Relaxed structures: MgSiN2

The amount of B in MgSiN2 was varied, by putting it in place of one Si atom in cells of 32 and 16 atoms. In each cell the atoms and the lattice relaxed.

B substituting for Si in MgSiN2 (Pna21), 12.5% B, spin-polarized, relaxed in PBE (Quantum ESPRESSO):
32
Lattice="-5.283 -0.0013 -4.9893 5.2782 0.001 -4.9843 -0.0038 -6.4682 -4.987" pbc="T T T"
N 0.257 -5.878 -13.366
Mg -0.435 -4.056 -12.586
N 2.044 -5.459 -10.462
N -0.619 -4.253 -10.463
N -3.334 -5.469 -10.331
Mg 0.432 -2.429 -10.071
Si 0.354 -5.652 -10.004
Si -2.315 -4.058 -9.973
Si 3.028 -4.089 -9.963
N 0.255 -5.836 -8.269
N 2.887 -3.873 -8.224
N -2.363 -3.84 -8.233
N 0.577 -2.237 -7.945
N -2.079 -0.988 -7.936
Mg -3.107 -5.668 -7.602
Mg 2.154 -5.678 -7.468
Mg -0.433 -4.051 -7.488
Si -2.997 -2.418 -7.468
Si 2.271 -2.426 -7.471
Si -0.375 -0.806 -7.528
N -0.267 -0.615 -5.785
N -2.855 -2.629 -5.733
N 2.37 -2.601 -5.734
N -0.529 -4.348 -5.348
Mg 3.114 -0.753 -5.059
B 0.358 -5.676 -4.965
Mg 0.429 -2.448 -5.035
Mg -2.217 -0.775 -5.037
N 0.576 -2.219 -2.889
N -2.048 -1.006 -2.914
Si -0.352 -0.767 -2.459
N -0.198 -0.495 -0.735

B substituting for Si in MgSiN2 (Pna21), 25% B, spin-polarized, relaxed in PBE (Quantum ESPRESSO):
16
Lattice="0.0048 -0.0021 4.9469 5.2411 0.006 0.0051 0.0074 6.4328 -0.0028" pbc="T T T"
Si 2.97 2.354 0.018
N 0.273 0.604 1.556
N 2.9 2.593 1.752
N 0.575 4.21 2.066
N 3.204 5.455 2.052
Mg 2.132 0.794 2.434
Mg 4.838 2.373 2.411
Si 4.904 5.686 2.443
Si 2.281 4.027 2.497
N 2.409 3.84 4.23
N 5.052 5.966 4.174
N 1.932 0.999 4.546
N 4.687 2.086 4.538
B 0.373 0.797 4.943
Mg 0.424 3.996 4.86
Mg 3.08 5.708 4.888
